NbMo2C2 (R-3m)

NbMo2C2 was built from TiV2C2 (R-3m) by replacing Ti by Hf, then replacing Hf by Nb, then replacing V by Mo.

How was it computed?
We optimised the atoms and lattice with plane-wave r2SCAN in our DFT code, keeping the symmetry. For comparison we relaxed it with the hybrid HSE06 (our DFT code) and PBEsol (our DFT code).

Computing times, on virtual CPUs of a shared AMD EPYC server
Method | k-points | One run
r2SCAN (our DFT code) | 15×15×15 | 58 s on 1 CPU
PBEsol (our DFT code) | 15×15×15 | 43 s on 1 CPU
r2SCAN+SOC (our DFT code) | 15×15×15 | 69 s on 2 CPUs
OFR2 (VASP) | 15×15×15 | not given
HSE06 (our DFT code) | 12×12×12 | 29 s on 8 CPUs
One run is the wall time to compute the 5-atom cell from scratch, at fixed geometry with those k-points, plus any analysis of its bands, orbitals and charges, which differs between methods.

The formation energy's elemental references include diamond-cubic C. HSE06 tends to make a metal's bands too wide and its moments too large, so a GGA is often nearer to measurement. The density of states is a broadened average over interpolated bands, and can be 20% or more from the value at the Fermi level itself.

Where are the atoms?
The crystal is trigonal (R-3m). Its primitive cell in JSON:
{"lattice_angstrom": [[-1.5319, 2.6534, 0.0], [1.5319, 2.6534, 0.0], [-1.5319, -0.8845, -7.3796]], "species": ["C", "C", "Nb", "Mo", "Mo"], "fractional": [[0.3945, 0.2109, 0.8164], [0.6055, 0.7891, 0.1836], [0.0, 0.0, 0.0], [0.2202, 0.5597, 0.3395], [0.7798, 0.4403, 0.6605]]}

What does the calculation predict?
Property | Method and value
Formation energy (eV/atom) | r2SCAN gives −0.324, HSE06 gives −0.304, PBEsol gives −0.325
Volume per atom (Å³) | r2SCAN gives 12.00, HSE06 gives 11.76, PBEsol gives 11.77
Bulk modulus (GPa) | HSE06 gives 307, PBEsol gives 297
Density of states at E_F (states/eV per atom) | r2SCAN gives 0.50, HSE06 gives 0.39, PBEsol gives 0.50
Shear modulus (GPa) | HSE06 gives 121, PBEsol gives 134

It has no band gap in r2SCAN, and the states at the Fermi level are mainly Mo d. It has none in HSE06 either. The machine-learned potential PET-OMAD-S disagrees on the shear modulus, giving 63 GPa.

What is known of its stability?
At 0 K, r2SCAN finds no imaginary vibration at the zone centre.